Relaxed structures: GaP

One point defect at a time was put into GaP: Ga vacancy; Ga interstitial. The perfect cell has 32 atoms. Its lattice was held, and the atoms relaxed.

GaP (F-43m), relaxed in PBE+D3 (CP2K):
{"group": "F-43m", "cell": {"a": 5.486}, "sites": [["Ga", "4a", 0, 0, 0], ["P", "4c", 0.25, 0.25, 0.25]]}

A neutral Ga vacancy in GaP (F-43m), 32-atom cell, spin-polarized, relaxed in PBE (Quantum ESPRESSO):
{"group": "I-43m", "cell": {"a": 11.004}, "sites": [["Ga", "6b", 0, 0, 0.5], ["Ga", "24g", 0.0013, 0.2471, 0.2471], ["P", "8c", 0.1196, 0.1196, 0.1196], ["P", "24g", 0.1255, 0.1255, 0.6256]]}

A neutral Ga vacancy in GaP (F-43m), 32-atom cell, spin-polarized, relaxed in PBE+D3 (CP2K):
{"group": "I-43m", "cell": {"a": 10.973}, "sites": [["Ga", "6b", 0, 0, 0.5], ["Ga", "24g", 0.003, 0.2466, 0.2466], ["P", "8c", 0.1173, 0.1173, 0.1173], ["P", "24g", 0.1255, 0.1255, 0.6262]]}

A neutral Ga interstitial in GaP (F-43m), 32-atom cell, relaxed in PBE (Quantum ESPRESSO):
{"group": "I-43m", "cell": {"a": 11.004}, "sites": [["Ga", "2a", 0, 0, 0], ["Ga", "8c", 0.2452, 0.2452, 0.2452], ["Ga", "12d", 0, 0.25, 0.5], ["Ga", "12e", 0, 0, 0.2601], ["P", "8c", 0.1292, 0.1292, 0.8708], ["P", "24g", 0.1224, 0.3743, 0.6257]]}
